Relaxed structures: BiVO4

In BiVO4, one V atom in 6 was replaced by Ag, Cd or In. All runs used one cell of 36 atoms, in which the atoms and the lattice relaxed.

Ag substituting for V in BiVO4 (I41/amd), 1 in 6, spin-polarized, relaxed in PBEsol:
36
Lattice="0.0002 7.2348 -0.0031 7.2348 0.0002 -0.0031 -3.6131 3.6214 -9.7998" pbc="T T T"
V 0.007 7.237 -9.776
O -1.302 3.619 -9.297
O 1.318 3.62 -9.289
O -1.321 7.238 -8.679
O 1.332 7.238 -8.676
V 0.005 3.619 -8.186
Bi 3.625 7.249 -8.196
O 3.631 4.982 -7.99
O 3.63 9.509 -7.981
O 0.003 4.922 -7.062
O 0.003 9.551 -7.064
Ag 3.6 3.64 -6.544
Bi 0.004 7.236 -6.544
O 2.317 7.237 -6.025
O 4.924 7.237 -6.027
O 2.258 3.608 -5.098
O 4.965 3.61 -5.109
Bi -0.009 3.615 -4.892
V 3.621 7.235 -4.901
O 0.002 5.908 -4.411
O 0.002 8.561 -4.409
O 3.62 5.922 -3.799
O 3.62 8.542 -3.79
Bi 3.619 3.613 -3.261
V 0.003 7.233 -3.311
O 1.324 3.62 -2.717
O 5.919 3.62 -2.733
O 1.327 7.231 -2.234
O 5.914 7.231 -2.237
V 0.001 3.617 -1.642
Bi 3.62 7.234 -1.645
O 3.622 2.291 -1.053
O 3.622 4.939 -1.054
O -0.002 2.294 -0.567
O -0.002 4.934 -0.555
Bi 0.005 7.234 -0.027

Cd substituting for V in BiVO4 (I41/amd), 1 in 6, relaxed in PBEsol:
36
Lattice="-0.0088 7.1691 0.0017 7.1687 -0.0088 -0.0015 -3.5867 3.5866 -9.8933" pbc="T T T"
Bi 3.593 3.643 -9.849
V 0.035 7.153 -9.839
O -1.299 3.598 -9.406
O 1.31 3.587 -9.296
O -1.344 7.114 -8.785
O 1.307 7.149 -8.655
V -0.027 3.578 -8.25
Bi 3.574 6.999 -8.197
O 3.611 9.166 -8.2
O 3.581 4.902 -7.915
O -0.036 4.854 -7.082
O -0.033 9.433 -7.142
Cd 3.231 3.243 -6.585
Bi -0.03 7.16 -6.586
O 4.833 7.14 -6.09
O 2.242 7.165 -6.028
O 4.894 3.596 -5.259
Bi -0.181 3.595 -4.978
O 1.981 3.633 -4.971
V 3.558 7.155 -4.924
O -0.047 8.498 -4.518
O -0.07 5.845 -4.393
O 3.574 8.493 -3.876
O 3.572 5.883 -3.769
Bi 3.636 3.606 -3.322
V -0.037 7.223 -3.336
O 6.083 3.493 -2.934
O 1.557 3.501 -2.367
O 1.302 7.314 -2.29
O 5.823 7.327 -2.262
V 0.078 3.672 -1.639
Bi 3.569 7.173 -1.641
O 3.746 2.257 -1.02
O 3.709 4.904 -0.996
O -0.068 5.153 -0.91
O -0.112 2.512 -0.348

In substituting for V in BiVO4 (I41/amd), 1 in 6, relaxed in PBEsol:
{"group": "I-4m2", "cell": {"a": 7.233, "c": 19.636}, "sites": [["Bi", "2a", 0, 0, 0], ["Bi", "2c", 0, 0.5, 0.25], ["Bi", "4e", 0, 0, 0.3345], ["Bi", "4f", 0, 0.5, 0.5863], ["In", "2b", 0, 0, 0.5], ["O", "8i", 0, 0.1827, 0.2204], ["O", "8i", 0, 0.1836, 0.8906], ["O", "8i", 0, 0.1933, 0.5744], ["O", "8i", 0, 0.3178, 0.695], ["O", "8i", 0, 0.3187, 0.3598], ["O", "8i", 0, 0.3193, 0.0269], ["V", "2d", 0, 0.5, 0.75], ["V", "4e", 0, 0, 0.1654], ["V", "4f", 0, 0.5, 0.0837]]}
